Crystal record: Ba4RhAsBr2 (P2/m)

The starting structure is a calculated one from the Alexandria database (agm004813968).

Method
The geometry is from r2SCAN (our DFT code, 500 eV cutoff) under symmetry constraints. Single-point runs followed with G0W0@r2SCAN (VASP). Values from PBEsol (our DFT code) follow a separate relaxation.

Computing times, on virtual CPUs of a shared AMD EPYC server
Method | k-points | One run
r2SCAN (our DFT code) | 4×6×4 | 84 s on 1 CPU
PBEsol (our DFT code) | 4×6×4 | 51 s on 1 CPU
r2SCAN+D3(BJ) (our DFT code) | 4×6×4 | 47 s on 1 CPU
HSE06 (VASP) | 2×3×2 | not given
sX-LDA (VASP) | 2×3×2 | not given
G0W0@r2SCAN (VASP) | 2×4×2 | not given
evGW@r2SCAN (VASP) | 2×4×2 | not given
One run is the wall time to compute the 8-atom cell from scratch, at fixed geometry with those k-points, plus any analysis of its bands, orbitals and charges, which differs between methods.

The G0W0@r2SCAN gap is rough, as its basis and k-mesh aren't fully converged. The formation energy's elemental references include the Br2 molecule.

Structure
{"space_group": "P2/m (No. 10)", "abc_angstrom": [8.042, 4.659, 8.36], "angles": [90, 108.85, 90], "sites": [["As", "1e", 0.5, 0.5, 0], ["Br", "1f", 0, 0.5, 0.5], ["Br", "1g", 0.5, 0, 0.5], ["Rh", "1a", 0, 0, 0], ["Ba", "2m", 0.7511, 0, 0.211], ["Ba", "2n", 0.232, 0.5, 0.211]]}

Properties
Band gap (eV): r2SCAN gives 1.15, G0W0@r2SCAN gives 1.56, PBEsol gives 0.84
Formation energy (eV/atom): r2SCAN gives −1.558, PBEsol gives −1.338
Volume per atom (Å³): r2SCAN gives 37.06, PBEsol gives 35.28
Bulk modulus (GPa): PBEsol gives 30
Harmonic-mean electron mass (m_e): r2SCAN gives 0.519, PBEsol gives 0.440
Long-wavelength refractive index: r2SCAN gives 2.53

In r2SCAN the gap is indirect. evGW@r2SCAN tends to overestimate gaps. The self-consistent evGW@r2SCAN in the program VASP gives a band gap of 1.52 eV.

Stability
At 0 K, r2SCAN finds a vibration that is very soft or unstable, though PBEsol finds no imaginary vibration at the zone centre.